Relaxed structures: PdIn4

Films of PdIn4 with (001) faces were cut to different thicknesses. Each has the bulk's composition, and bare surfaces. The in-plane lattice was held at the bulk's, and all atoms relaxed.

PdIn4 (P4/nbm), relaxed in LDA (SIESTA):
{"group": "P4/nbm", "origin": 2, "cell": {"a": 6.216, "c": 5.804}, "sites": [["In", "8m", 0.0672, 0.5672, 0.2647], ["Pd", "2a", 0.25, 0.25, 0]]}

The (001) surface of PdIn4 (P4/nbm), 5.8 Å film, relaxed in PBEsol (GPAW):
10
Lattice="6.2797 0 0 0 6.2797 0 0 0 16.0514" pbc="T T F"
In 2.065 1.075 6.512
In 5.205 2.065 6.512
In 1.075 4.215 6.512
In 4.215 5.205 6.512
Pd 0 0 8.026
Pd 3.14 3.14 8.026
In 4.215 1.075 9.539
In 1.075 2.065 9.539
In 5.205 4.215 9.539
In 2.065 5.205 9.539

The (001) surface of PdIn4 (P4/nbm), 5.8 Å film, relaxed in r2SCAN (VASP):
10
Lattice="6.3584 0 0 0 6.3584 0 0 0 16.0514" pbc="T T F"
In 2.08 1.1 6.504
In 5.259 2.08 6.504
In 1.1 4.279 6.504
In 4.279 5.259 6.504
Pd 0 0 8.026
Pd 3.179 3.179 8.026
In 4.279 1.1 9.547
In 1.1 2.08 9.547
In 5.259 4.279 9.547
In 2.08 5.259 9.547

The (001) surface of PdIn4 (P4/nbm), 5.8 Å film, relaxed in LDA (SIESTA):
10
Lattice="6.2171 0 0 0 6.2171 0 0 0 16.0514" pbc="T T F"
In 2.043 1.066 6.502
In 5.152 2.043 6.502
In 1.066 4.174 6.502
In 4.174 5.152 6.502
Pd 0 0 8.026
Pd 3.109 3.109 8.026
In 4.174 1.066 9.549
In 1.066 2.043 9.549
In 5.152 4.174 9.549
In 2.043 5.152 9.549

The (001) surface of PdIn4 (P4/nbm), 11.6 Å film, relaxed in PBEsol (GPAW):
20
Lattice="6.2797 0 0 0 6.2797 0 0 0 21.8471" pbc="T T F"
In 2.064 1.075 6.595
In 5.204 2.064 6.595
In 1.075 4.215 6.595
In 4.215 5.204 6.595
Pd 0 0 8.035
Pd 3.14 3.14 8.035
In 4.284 1.145 9.586
In 1.145 1.995 9.586
In 5.135 4.284 9.586
In 1.995 5.135 9.586
In 1.995 1.145 12.261
In 5.135 1.995 12.261
In 1.145 4.284 12.261
In 4.284 5.135 12.261
Pd 0 0 13.812
Pd 3.14 3.14 13.812
In 4.215 1.075 15.253
In 1.075 2.064 15.253
In 5.204 4.215 15.253
In 2.064 5.204 15.253

The (001) surface of PdIn4 (P4/nbm), 11.6 Å film, relaxed in r2SCAN (VASP):
20
Lattice="6.3584 0 0 0 6.3584 0 0 0 21.8471" pbc="T T F"
In 2.082 1.097 6.541
In 5.261 2.082 6.541
In 1.097 4.277 6.541
In 4.277 5.261 6.541
Pd 0 0 7.977
Pd 3.179 3.179 7.977
In 4.376 1.197 9.558
In 1.197 1.982 9.558
In 5.162 4.376 9.558
In 1.982 5.162 9.558
In 1.982 1.197 12.289
In 5.162 1.982 12.289
In 1.197 4.376 12.289
In 4.376 5.162 12.289
Pd 0 0 13.87
Pd 3.179 3.179 13.87
In 4.277 1.097 15.306
In 1.097 2.082 15.306
In 5.261 4.277 15.306
In 2.082 5.261 15.306

The (001) surface of PdIn4 (P4/nbm), 11.6 Å film, relaxed in LDA (SIESTA):
20
Lattice="6.2171 0 0 0 6.2171 0 0 0 21.8471" pbc="T T F"
In 2.038 1.071 6.586
In 5.146 2.038 6.586
In 1.071 4.18 6.586
In 4.18 5.146 6.586
Pd 0 0 8.054
Pd 3.109 3.109 8.054
In 4.239 1.13 9.596
In 1.13 1.978 9.596
In 5.087 4.239 9.596
In 1.978 5.087 9.596
In 1.978 1.13 12.251
In 5.087 1.978 12.251
In 1.13 4.239 12.251
In 4.239 5.087 12.251
Pd 0 0 13.793
Pd 3.109 3.109 13.793
In 4.18 1.071 15.261
In 1.071 2.038 15.261
In 5.146 4.18 15.261
In 2.038 5.146 15.261

The (001) surface of PdIn4 (P4/nbm), 17.4 Å film, relaxed in PBEsol (GPAW):
30
Lattice="6.2797 0 0 0 6.2797 0 0 0 27.6428" pbc="T T F"
In 2.078 1.062 6.609
In 5.218 2.078 6.609
In 1.062 4.202 6.609
In 4.202 5.218 6.609
Pd 0 0 8.012
Pd 3.14 3.14 8.012
In 4.274 1.135 9.57
In 1.135 2.005 9.57
In 5.145 4.274 9.57
In 2.005 5.145 9.57
In 1.993 1.147 12.284
In 5.132 1.993 12.284
In 1.147 4.287 12.284
In 4.287 5.132 12.284
Pd 0 0 13.821
Pd 3.14 3.14 13.821
In 4.287 1.147 15.359
In 1.147 1.993 15.359
In 5.132 4.287 15.359
In 1.993 5.132 15.359
In 2.005 1.135 18.072
In 5.145 2.005 18.072
In 1.135 4.274 18.072
In 4.274 5.145 18.072
Pd 0 0 19.631
Pd 3.14 3.14 19.631
In 4.202 1.062 21.034
In 1.062 2.078 21.034
In 5.218 4.202 21.034
In 2.078 5.218 21.034

The (001) surface of PdIn4 (P4/nbm), 17.4 Å film, relaxed in LDA (SIESTA):
30
Lattice="6.2171 0 0 0 6.2171 0 0 0 27.6428" pbc="T T F"
In 2.044 1.065 6.584
In 5.153 2.044 6.584
In 1.065 4.173 6.584
In 4.173 5.153 6.584
Pd 0 0 8.025
Pd 3.109 3.109 8.025
In 4.249 1.14 9.585
In 1.14 1.968 9.585
In 5.077 4.249 9.585
In 1.968 5.077 9.585
In 1.981 1.127 12.284
In 5.09 1.981 12.284
In 1.127 4.236 12.284
In 4.236 5.09 12.284
Pd 0 0 13.821
Pd 3.109 3.109 13.821
In 4.236 1.127 15.359
In 1.127 1.981 15.359
In 5.09 4.236 15.359
In 1.981 5.09 15.359
In 1.968 1.14 18.058
In 5.077 1.968 18.058
In 1.14 4.249 18.058
In 4.249 5.077 18.058
Pd 0 0 19.618
Pd 3.109 3.109 19.618
In 4.173 1.065 21.059
In 1.065 2.044 21.059
In 5.153 4.173 21.059
In 2.044 5.153 21.059
